Relaxed structures: CoSi2

Films of CoSi2 with (11-20) faces were cut to different thicknesses. Each has the bulk's composition, and bare surfaces. The in-plane lattice was held at the bulk's, and all atoms relaxed.

The (11-20) surface of CoSi2 (P-3m1), 4.2 Å film, relaxed in PBE (GPAW):
9
Lattice="5.3911 0 0 0 4.8812 0 0 0 15.8162" pbc="T T F"
Si 3.688 0.904 6.592
Si 1.703 3.977 6.592
Co 0 2.441 6.679
Co 0 0 7.908
Si 1.667 1.52 7.908
Si 3.725 3.361 7.908
Co 0 2.441 9.137
Si 3.688 0.904 9.224
Si 1.703 3.977 9.224

The (11-20) surface of CoSi2 (P-3m1), 5.6 Å film, relaxed in PBE (GPAW):
12
Lattice="5.3911 0 0 0 4.8812 0 0 0 17.2243" pbc="T T F"
Si 3.701 0.901 6.599
Si 1.69 3.98 6.599
Co 0 2.441 6.726
Co 0 0 7.867
Si 1.677 1.56 7.867
Si 3.714 3.321 7.867
Si 3.714 0.88 9.357
Co 0 2.441 9.357
Si 1.677 4.001 9.357
Co 0 0 10.498
Si 1.69 1.539 10.625
Si 3.701 3.342 10.625

The (11-20) surface of CoSi2 (P-3m1), 7.0 Å film, relaxed in PBE (GPAW):
15
Lattice="5.3911 0 0 0 4.8812 0 0 0 18.6324" pbc="T T F"
Si 3.708 0.884 6.576
Si 1.683 3.997 6.576
Co 0 2.441 6.738
Co 0 0 7.906
Si 1.684 1.559 7.867
Si 3.708 3.322 7.867
Si 3.7 0.835 9.316
Co 0 2.441 9.316
Si 1.692 4.047 9.316
Co 0 0 10.727
Si 1.684 1.559 10.766
Si 3.708 3.322 10.766
Co 0 2.441 11.894
Si 3.708 0.884 12.057
Si 1.683 3.997 12.057
